Hf2MoGe6 (C222)

Hf2MoGe6 was built from Hf2WGe6 (C222; itself made from Ti2WSi6 by substitution) by replacing W by Mo.

PBEsol: plane-wave DFT (Quantum ESPRESSO), gave the structure
SevenNet-0: machine-learned potential, relaxed for itself

Computing times, on virtual CPUs of a shared server
Method | k-points | One run
PBEsol (Quantum ESPRESSO) | 7×7×4 | 3.1 min on 8 CPUs
r2SCAN (VASP) | 7×7×4 | not given
SevenNet-0 | n/a | under 1 s on 1 CPU
One run is the wall time to compute the 9-atom cell from scratch, at fixed geometry with those k-points, plus any analysis of its bands, orbitals and charges, which differs between methods.

The density of states is a broadened average over interpolated bands, and can be 20% or more from the value at the Fermi level itself.

Formation energy (eV/atom): PBEsol gives −0.423, SevenNet-0 gives −0.381
Volume per atom (Å³): PBEsol gives 16.41, SevenNet-0 gives 16.93
Bulk modulus (GPa): SevenNet-0 gives 116
Density of states at E_F (states/eV per atom): PBEsol gives 0.29

It has no band gap in PBEsol, and the states at the Fermi level are mainly Hf d, Mo d and Ge p.

At 0 K, SevenNet-0 finds no imaginary vibration in a supercell of 72 atoms.

The crystal is orthorhombic (C222). Its primitive cell in POSCAR format:
Hf2MoGe6
1.0
2.4842 -4.3427 0
2.4842 4.3427 0
0 0 6.8453
Ge Hf Mo
6 2 1
Direct
0.1676 0.8324 0
0.1646 0.3244 0.6746
0.6756 0.8354 0.3254
0.8324 0.1676 0
0.8354 0.6756 0.6746
0.3244 0.1646 0.3254
0.5 0 0.6636
0 0.5 0.3364
0.5 0.5 0